Relaxed structures: Ni2GeSi2

In Ni2GeSi2, every Ni atom was replaced by Co, Pd, Ir or Pt. Each began in the structure of Ni2GeSi2, and the atoms and the lattice relaxed within its symmetry.

Pd2GeSi2 (I4/mmm), held on the lattice of Ni2GeSi2, relaxed in PBEsol:
{"group": "I4/mmm", "cell": {"a": 3.717, "c": 9.93}, "sites": [["Ge", "2a", 0, 0, 0], ["Pd", "4d", 0, 0.5, 0.25], ["Si", "4e", 0, 0, 0.3921]]}
